Relaxed structures: In2O3

In In2O3, a fraction x of the In atoms was replaced by Ga. Every composition used one cell of 10 atoms with 4 of these sites, and the atoms and the lattice relaxed.

In3GaO6 (R3), relaxed in PBE (VASP):
{"group": "R3", "cell": {"a": 5.455, "c": 14.448}, "sites": [["Ga", "3a", 0, 0, 0.6474], ["In", "3a", 0, 0, 0.1421], ["In", "3a", 0, 0, 0.3575], ["In", "3a", 0, 0, 0.8612], ["O", "9b", 0.0068, 0.717, 0.7461], ["O", "9b", 0.0105, 0.372, 0.9179]]}

InGaO3 (R3c), relaxed in PBE (VASP):
{"group": "R3c", "cell": {"a": 5.33, "c": 14.045}, "sites": [["Ga", "6a", 0, 0, 0.355], ["In", "6a", 0, 0, 0.1374], ["O", "18b", 0.0536, 0.3512, 0.9192]]}

InGaO3 (R3c), relaxed in r2SCAN+D3(BJ) (GPAW):
{"group": "R3c", "cell": {"a": 5.255, "c": 13.777}, "sites": [["Ga", "6a", 0, 0, 0.353], ["In", "6a", 0, 0, 0.1364], ["O", "18b", 0.055, 0.3522, 0.9202]]}

InGa3O6 (R3), relaxed in PBE (VASP):
{"group": "R3", "cell": {"a": 5.197, "c": 13.898}, "sites": [["Ga", "3a", 0, 0, 0.1472], ["Ga", "3a", 0, 0, 0.6421], ["Ga", "3a", 0, 0, 0.8539], ["In", "3a", 0, 0, 0.3626], ["O", "9b", 0.006, 0.315, 0.2466], ["O", "9b", 0.0283, 0.636, 0.4181]]}

Ga2O3 (R-3c), relaxed in PBE (VASP):
{"group": "R-3c", "cell": {"a": 5.066, "c": 13.643}, "sites": [["Ga", "12c", 0, 0, 0.1441], ["O", "18e", 0, 0.3031, 0.75]]}

Ga2O3 (R-3c), relaxed in r2SCAN+D3(BJ) (GPAW):
{"group": "R-3c", "cell": {"a": 5.007, "c": 13.476}, "sites": [["Ga", "12c", 0, 0, 0.1455], ["O", "18e", 0, 0.3019, 0.75]]}
